Computed properties of Zr3Ir2AgAl3 (P-62m)

This crystal was derived from Zr3Ir2RhAl3 (P-62m) by replacing Rh by Ag.

Method
Our DFT code relaxed the cell in r2SCAN, with our DFT code's soft PAW datasets, plane waves to 500 eV, Gaussian smearing of 0.1 eV. That geometry also served for the hybrid HSE06 (our DFT code). A copy was also relaxed with PBEsol (our DFT code) and the machine-learned potential PET-MAD-S 1.6.

Computing times, on virtual CPUs of a shared AMD EPYC server
Method | k-points | One run
r2SCAN (our DFT code) | 5×5×8 | 42 s on 1 CPU
r2SCAN (GPAW) | 5×5×8 | not given
PBEsol (our DFT code) | 5×5×8 | 21 s on 1 CPU
MS2 (GPAW) | 5×5×8 | not given
TM (VASP) | 5×5×8 | not given
HSE06 (our DFT code) | 5×5×8 | 78 s on 4 CPUs
M06-SX (VASP) | 6×6×10 | not given
PET-MAD-S 1.6 | n/a | under 1 s on 1 CPU
One run is the wall time to compute the 9-atom cell from scratch, at fixed geometry with those k-points, plus any analysis of its bands, orbitals and charges, which differs between methods. M06-SX (VASP) takes its exact exchange from every second k-point along each axis.

HSE06 tends to make a metal's bands too wide and its moments too large, so a GGA is often nearer to measurement. The density of states is a broadened average over interpolated bands, and can be 20% or more from the value at the Fermi level itself.

Properties
Formation energy (eV/atom): r2SCAN gives −0.760, PBEsol gives −0.703, PET-MAD-S 1.6 gives −0.778
Volume per atom (Å³): r2SCAN gives 17.72, PBEsol gives 17.39, PET-MAD-S 1.6 gives 17.62
Bulk modulus (GPa): PBEsol gives 159, PET-MAD-S 1.6 gives 141
Density of states at E_F (states/eV per atom): r2SCAN gives 0.25, HSE06 gives 0.17, PBEsol gives 0.30
Shear modulus (GPa): PBEsol gives 68, PET-MAD-S 1.6 gives 56
Debye temperature from elasticity (K): PBEsol gives 353, PET-MAD-S 1.6 gives 323
Highest phonon at Γ (cm⁻¹): PBEsol gives 322, PET-MAD-S 1.6 gives 320

It has no band gap in r2SCAN, and the states at the Fermi level are mainly Zr d and Ir d. It has none in HSE06 or M06-SX either.

Stability
At 0 K, PBEsol finds an imaginary vibration in a supercell of 144 atoms, which may only come from too few k-points.

Structure
Hexagonal, P-62m (No. 189), with a = 7.325 Å, c = 3.432 Å
Al 3g (0, 0.2733, 1/2)
Zr 3f (0, 0.5964, 0)
Ag 1a (0, 0, 0)
Ir 2d (1/3, 2/3, 1/2)